Relaxed structures: KHF2

In KHF2, one F atom in 16 was replaced by O, S or Cl. All runs used one cell of 32 atoms, in which the atoms and the lattice relaxed.

KHF2 (I4/mcm), relaxed in r2SCAN:
{"group": "I4/mcm", "cell": {"a": 5.614, "c": 6.728}, "sites": [["F", "8h", 0.1434, 0.3566, 0.5], ["H", "4d", 0, 0.5, 0], ["K", "4a", 0, 0, 0.25]]}

KHF2 (I4/mcm), relaxed in PBEsol:
{"group": "I4/mcm", "cell": {"a": 5.627, "c": 6.759}, "sites": [["F", "8h", 0.1439, 0.3561, 0.5], ["H", "4d", 0, 0.5, 0], ["K", "4a", 0, 0, 0.25]]}

O substituting for F in KHF2 (I4/mcm), 1 in 16, spin-polarized, relaxed in r2SCAN:
{"group": "Imm2", "cell": {"a": 7.883, "b": 13.565, "c": 7.997}, "sites": [["F", "2a", 0, 0, 0.3274], ["F", "2b", 0, 0.5, 0.3602], ["F", "2b", 0, 0.5, 0.6451], ["F", "4c", 0.1445, 0, 0.9896], ["F", "4c", 0.1449, 0.5, 0.0084], ["F", "4d", 0, 0.2499, 0.1439], ["F", "4d", 0, 0.2522, 0.8591], ["F", "8e", 0.1443, 0.2488, 0.5029], ["H", "2a", 0, 0, 0.4959], ["H", "2a", 0, 0, 0.9922], ["H", "2b", 0, 0.5, 0.0088], ["H", "2b", 0, 0.5, 0.5018], ["H", "4d", 0, 0.2484, 0.5034], ["H", "4d", 0, 0.2512, 0.0002], ["K", "8e", 0.2464, 0.3713, 0.2553], ["K", "8e", 0.2474, 0.1232, 0.2495], ["O", "2a", 0, 0, 0.6282]]}

O substituting for F in KHF2 (I4/mcm), 1 in 16, spin-polarized, relaxed in PBEsol:
{"group": "Imm2", "cell": {"a": 7.891, "b": 13.627, "c": 8.011}, "sites": [["F", "2a", 0, 0, 0.3284], ["F", "2b", 0, 0.5, 0.36], ["F", "2b", 0, 0.5, 0.6461], ["F", "4c", 0.1452, 0, 0.9895], ["F", "4c", 0.1455, 0.5, 0.0088], ["F", "4d", 0, 0.2501, 0.1447], ["F", "4d", 0, 0.2526, 0.8587], ["F", "8e", 0.145, 0.2494, 0.5025], ["H", "2a", 0, 0, 0.4942], ["H", "2a", 0, 0, 0.9918], ["H", "2b", 0, 0.5, 0.0097], ["H", "2b", 0, 0.5, 0.5021], ["H", "4d", 0, 0.249, 0.5029], ["H", "4d", 0, 0.2515, 0.0009], ["K", "8e", 0.2474, 0.1234, 0.2496], ["K", "8e", 0.2477, 0.3715, 0.2549], ["O", "2a", 0, 0, 0.6285]]}

S substituting for F in KHF2 (I4/mcm), 1 in 16, spin-polarized, relaxed in r2SCAN:
{"group": "Imm2", "cell": {"a": 8.006, "b": 13.797, "c": 8.131}, "sites": [["F", "2a", 0, 0, 0.2781], ["F", "2b", 0, 0.5, 0.366], ["F", "2b", 0, 0.5, 0.6464], ["F", "4c", 0.1424, 0.5, 0.0065], ["F", "4c", 0.1434, 0, 0.9834], ["F", "4d", 0, 0.2452, 0.15], ["F", "4d", 0, 0.2546, 0.8696], ["F", "8e", 0.1424, 0.2489, 0.5123], ["H", "2a", 0, 0, 0.4171], ["H", "2a", 0, 0, 0.9856], ["H", "2b", 0, 0.5, 0.0068], ["H", "2b", 0, 0.5, 0.5051], ["H", "4d", 0, 0.2468, 0.5136], ["H", "4d", 0, 0.2499, 0.0063], ["K", "8e", 0.2354, 0.367, 0.2672], ["K", "8e", 0.2471, 0.3754, 0.7515], ["S", "2a", 0, 0, 0.612]]}

S substituting for F in KHF2 (I4/mcm), 1 in 16, spin-polarized, relaxed in PBEsol:
{"group": "Imm2", "cell": {"a": 7.998, "b": 13.867, "c": 8.153}, "sites": [["F", "2a", 0, 0, 0.2799], ["F", "2b", 0, 0.5, 0.3652], ["F", "2b", 0, 0.5, 0.6466], ["F", "4c", 0.1436, 0.5, 0.0065], ["F", "4c", 0.1442, 0, 0.9816], ["F", "4d", 0, 0.2466, 0.1503], ["F", "4d", 0, 0.2557, 0.8691], ["F", "8e", 0.1433, 0.2498, 0.5117], ["H", "2a", 0, 0, 0.421], ["H", "2a", 0, 0, 0.9838], ["H", "2b", 0, 0.5, 0.0074], ["H", "2b", 0, 0.5, 0.5047], ["H", "4d", 0, 0.2478, 0.5131], ["H", "4d", 0, 0.2512, 0.0074], ["K", "8e", 0.237, 0.3671, 0.2672], ["K", "8e", 0.2473, 0.3754, 0.7512], ["S", "2a", 0, 0, 0.6146]]}

Cl substituting for F in KHF2 (I4/mcm), 1 in 16, relaxed in r2SCAN:
{"group": "Imm2", "cell": {"a": 8.128, "b": 13.633, "c": 8.067}, "sites": [["Cl", "2b", 0, 0.5, 0.8599], ["F", "2a", 0, 0, 0.1391], ["F", "2a", 0, 0, 0.8569], ["F", "2b", 0, 0.5, 0.1928], ["F", "4c", 0.1399, 0, 0.5057], ["F", "4c", 0.1413, 0.5, 0.4982], ["F", "4d", 0, 0.2482, 0.6353], ["F", "4d", 0, 0.2556, 0.3527], ["F", "8e", 0.1403, 0.253, 0.9922], ["H", "2a", 0, 0, 0.5065], ["H", "2a", 0, 0, 0.996], ["H", "2b", 0, 0.5, 0.0663], ["H", "2b", 0, 0.5, 0.4987], ["H", "4d", 0, 0.2521, 0.4976], ["H", "4d", 0, 0.2546, 0.9909], ["K", "8e", 0.2333, 0.1302, 0.2386], ["K", "8e", 0.2449, 0.1259, 0.75]]}

Cl substituting for F in KHF2 (I4/mcm), 1 in 16, relaxed in PBEsol:
{"group": "Imm2", "cell": {"a": 8.129, "b": 13.708, "c": 8.089}, "sites": [["Cl", "2b", 0, 0.5, 0.8558], ["F", "2a", 0, 0, 0.141], ["F", "2a", 0, 0, 0.8579], ["F", "2b", 0, 0.5, 0.1883], ["F", "4c", 0.1408, 0, 0.5071], ["F", "4c", 0.142, 0.5, 0.4974], ["F", "4d", 0, 0.2471, 0.6362], ["F", "4d", 0, 0.2541, 0.3528], ["F", "8e", 0.1411, 0.2522, 0.993], ["H", "2a", 0, 0, 0.5078], ["H", "2a", 0, 0, 0.998], ["H", "2b", 0, 0.5, 0.0594], ["H", "2b", 0, 0.5, 0.4979], ["H", "4d", 0, 0.2507, 0.4968], ["H", "4d", 0, 0.2537, 0.9917], ["K", "8e", 0.2344, 0.1302, 0.239], ["K", "8e", 0.245, 0.1256, 0.7505]]}
